Relaxed structures: Cs3K2AuSb2

Biaxial strain was applied to Cs3K2AuSb2 in the (0001) plane. Positive strain is tensile. Indices refer to the conventional cell of the ordered crystal (R-3m). The atoms and the rest of the lattice relaxed, so that the only stress is the imposed one.

Cs3K2AuSb2 (R-3m), relaxed in r2SCAN+D3(BJ) (our DFT code):
{"group": "R-3m", "cell": {"a": 6.187, "c": 29.088}, "sites": [["Au", "3b", 0, 0, 0.5], ["Cs", "3a", 0, 0, 0], ["Cs", "6c", 0, 0, 0.1381], ["K", "6c", 0, 0, 0.2852], ["Sb", "6c", 0, 0, 0.4082]]}

Cs3K2AuSb2 (R-3m), relaxed in optB88-vdW (CP2K):
{"group": "R-3m", "cell": {"a": 6.252, "c": 29.581}, "sites": [["Au", "3b", 0, 0, 0.5], ["Cs", "3a", 0, 0, 0], ["Cs", "6c", 0, 0, 0.1377], ["K", "6c", 0, 0, 0.2838], ["Sb", "6c", 0, 0, 0.4074]]}

Cs3K2AuSb2 (R-3m), -1.2% biaxial strain in the (0001) plane, relaxed in r2SCAN (our DFT code):
{"group": "R-3m", "cell": {"a": 6.175, "c": 29.448}, "sites": [["Au", "3b", 0, 0, 0.5], ["Cs", "3a", 0, 0, 0], ["Cs", "6c", 0, 0, 0.1378], ["K", "6c", 0, 0, 0.2852], ["Sb", "6c", 0, 0, 0.4089]]}

Cs3K2AuSb2 (R-3m), -1.2% biaxial strain in the (0001) plane, relaxed in PBEsol (our DFT code):
{"group": "R-3m", "cell": {"a": 6.081, "c": 29.1}, "sites": [["Au", "3b", 0, 0, 0.5], ["Cs", "3a", 0, 0, 0], ["Cs", "6c", 0, 0, 0.1368], ["K", "6c", 0, 0, 0.2842], ["Sb", "6c", 0, 0, 0.4085]]}

Cs3K2AuSb2 (R-3m), -1.2% biaxial strain in the (0001) plane, relaxed in optB88-vdW (CP2K):
{"group": "R-3m", "cell": {"a": 6.177, "c": 29.701}, "sites": [["Au", "3b", 0, 0, 0.5], ["Cs", "3a", 0, 0, 0], ["Cs", "6c", 0, 0, 0.1372], ["K", "6c", 0, 0, 0.2834], ["Sb", "6c", 0, 0, 0.4076]]}

Cs3K2AuSb2 (R-3m), +1.2% biaxial strain in the (0001) plane, relaxed in r2SCAN (our DFT code):
{"group": "R-3m", "cell": {"a": 6.325, "c": 29.265}, "sites": [["Au", "3b", 0, 0, 0.5], ["Cs", "3a", 0, 0, 0], ["Cs", "6c", 0, 0, 0.1384], ["K", "6c", 0, 0, 0.2858], ["Sb", "6c", 0, 0, 0.4087]]}

Cs3K2AuSb2 (R-3m), +1.2% biaxial strain in the (0001) plane, relaxed in PBEsol (our DFT code):
{"group": "R-3m", "cell": {"a": 6.229, "c": 28.92}, "sites": [["Au", "3b", 0, 0, 0.5], ["Cs", "3a", 0, 0, 0], ["Cs", "6c", 0, 0, 0.1373], ["K", "6c", 0, 0, 0.2848], ["Sb", "6c", 0, 0, 0.4083]]}

Cs3K2AuSb2 (R-3m), +1.2% biaxial strain in the (0001) plane, relaxed in optB88-vdW (CP2K):
{"group": "R-3m", "cell": {"a": 6.327, "c": 29.482}, "sites": [["Au", "3b", 0, 0, 0.5], ["Cs", "3a", 0, 0, 0], ["Cs", "6c", 0, 0, 0.1381], ["K", "6c", 0, 0, 0.2842], ["Sb", "6c", 0, 0, 0.4073]]}

Cs3K2AuSb2 (R-3m), +2.4% biaxial strain in the (0001) plane, relaxed in r2SCAN (our DFT code):
{"group": "R-3m", "cell": {"a": 6.4, "c": 29.197}, "sites": [["Au", "3b", 0, 0, 0.5], ["Cs", "3a", 0, 0, 0], ["Cs", "6c", 0, 0, 0.1387], ["K", "6c", 0, 0, 0.2861], ["Sb", "6c", 0, 0, 0.4086]]}

Cs3K2AuSb2 (R-3m), +2.4% biaxial strain in the (0001) plane, relaxed in PBEsol (our DFT code):
{"group": "R-3m", "cell": {"a": 6.303, "c": 28.854}, "sites": [["Au", "3b", 0, 0, 0.5], ["Cs", "3a", 0, 0, 0], ["Cs", "6c", 0, 0, 0.1376], ["K", "6c", 0, 0, 0.2852], ["Sb", "6c", 0, 0, 0.4082]]}

Cs3K2AuSb2 (R-3m), +2.4% biaxial strain in the (0001) plane, relaxed in r2SCAN+D3(BJ) (our DFT code):
{"group": "R-3m", "cell": {"a": 6.335, "c": 28.939}, "sites": [["Au", "3b", 0, 0, 0.5], ["Cs", "3a", 0, 0, 0], ["Cs", "6c", 0, 0, 0.1387], ["K", "6c", 0, 0, 0.2856], ["Sb", "6c", 0, 0, 0.4081]]}

Cs3K2AuSb2 (R-3m), +2.4% biaxial strain in the (0001) plane, relaxed in optB88-vdW (CP2K):
{"group": "R-3m", "cell": {"a": 6.402, "c": 29.4}, "sites": [["Au", "3b", 0, 0, 0.5], ["Cs", "3a", 0, 0, 0], ["Cs", "6c", 0, 0, 0.1385], ["K", "6c", 0, 0, 0.2846], ["Sb", "6c", 0, 0, 0.4072]]}

Cs3K2AuSb2 (R-3m), +2.4% biaxial strain in the (0001) plane, other dimensions held, relaxed in r2SCAN (our DFT code):
{"group": "R-3m", "cell": {"a": 6.4, "c": 29.348}, "sites": [["Au", "3b", 0, 0, 0.5], ["Cs", "3a", 0, 0, 0], ["Cs", "6c", 0, 0, 0.1385], ["K", "6c", 0, 0, 0.2862], ["Sb", "6c", 0, 0, 0.4089]]}

Cs3K2AuSb2 (R-3m), +2.4% biaxial strain in the (0001) plane, other dimensions held, relaxed in PBEsol (our DFT code):
{"group": "R-3m", "cell": {"a": 6.303, "c": 29.002}, "sites": [["Au", "3b", 0, 0, 0.5], ["Cs", "3a", 0, 0, 0], ["Cs", "6c", 0, 0, 0.1374], ["K", "6c", 0, 0, 0.2852], ["Sb", "6c", 0, 0, 0.4085]]}

Cs3K2AuSb2 (R-3m), +2.4% biaxial strain in the (0001) plane, other dimensions held, relaxed in optB88-vdW (CP2K):
{"group": "R-3m", "cell": {"a": 6.402, "c": 29.584}, "sites": [["Au", "3b", 0, 0, 0.5], ["Cs", "3a", 0, 0, 0], ["Cs", "6c", 0, 0, 0.1383], ["K", "6c", 0, 0, 0.2846], ["Sb", "6c", 0, 0, 0.4076]]}
